Computed properties of Sr2In3As3 (P4mm)

Sr2In3As3 was modelled from Ca2In3As3 (P4mm; itself made from CaSn3 by substitution) by replacing Ca by Sr.

We optimised the atoms and lattice with plane-wave PBEsol in VASP, keeping the symmetry. For comparison we relaxed it with the machine-learned potential PET-OMat-S.

Computing times, on virtual CPUs of a shared server
Method | k-points | One run
PBEsol (VASP) | 8×8×4 | 2.4 min on 1 CPU
PET-OMat-S | n/a | under 1 s on 1 CPU
One run is the wall time to compute the 8-atom cell from scratch, at fixed geometry with those k-points, plus any analysis of its bands, orbitals and charges, which differs between methods.

A machine-learned potential finds that this structure, once disturbed, distorts and gains at least 23 meV per atom. The density of states is a broadened average over interpolated bands, and can be 20% or more from the value at the Fermi level itself.

Method | Formation energy (eV/atom) | Volume per atom (Å³) | Bulk modulus (GPa) | Density of states at E_F (states/eV per atom)
PBEsol | −0.477 | 25.55 | n/a | 0.27
PET-OMat-S | −0.455 | 27.45 | 26 | n/a

It has no band gap in PBEsol. With 11×11×5 k-points in place of 8×8×4, PBEsol gives a density of states at E_F of 0.31 states/eV per atom.

At 0 K, PET-OMat-S finds it unstable, with imaginary vibration in a supercell of 32 atoms (down to 54i cm⁻¹).

Tetragonal, P4mm (No. 99), with a = 4.497 Å, c = 10.107 Å
Sr 1a (0, 0, 0.0509), 1a (0, 0, 0.4966)
As 1b (1/2, 1/2, 0.9453), 2c (0, 1/2, 0.2743)
In 1b (1/2, 1/2, 0.4517), 2c (0, 1/2, 0.7535)